Tetragonal Co2Ni from first principles

This crystal was modelled from Co2Cu (I4/mcm; itself made from Al2Cu by substitution) by replacing Cu by Ni.

Method
PBEsol: plane-wave DFT (GPAW), gave the structure
PET-OMat-S: machine-learned potential, relaxed for itself
SCAN: meta-GGA DFT (VASP), at the PBEsol geometry

Computing times, on virtual CPUs of a shared Intel Xeon server
Method | k-points | One run
PBEsol (GPAW) | 11×11×11 | 3.6 min on 8 CPUs
SCAN (VASP) | 11×11×11 | not given
PET-OMat-S | n/a | under 1 s on 1 CPU
One run is the wall time to compute the 6-atom cell from scratch, at fixed geometry with those k-points, plus any analysis of its bands, orbitals and charges, which differs between methods.

A machine-learned potential finds that this structure, once disturbed, distorts and gains at least 239 meV per atom. The density of states is a broadened average over interpolated bands, and can be 20% or more from the value at the Fermi level itself. The spins were started parallel, and another order may lie lower.

Properties
Property | PBEsol | PET-OMat-S | SCAN
Formation energy (eV/atom) | 0.250 | 0.235 | n/a
Spin moment per atom (μB) | 1.40 | n/a | 1.52
Volume per atom (Å³) | 11.08 | 11.46 | n/a
Density of states at E_F (states/eV per atom) | 1.15 | n/a | 0.97

It has no band gap in PBEsol, and the states at the Fermi level are mainly Co d and Ni d.

Experiment
A sample of this composition has been made, with a cell that fits Fm-3m (Nesterov et al., 2022).

Stability
At 0 K, PET-OMat-S finds it unstable against strain. In PBEsol it is unstable against its elements.

Structure
{"space_group": "I4/mcm (No. 140)", "abc_angstrom": [5.46, 5.46, 4.463], "angles": [90, 90, 90], "sites": [["Co", "8h", 0.3544, 0.1456, 0], ["Ni", "4a", 0, 0, 0.25]]}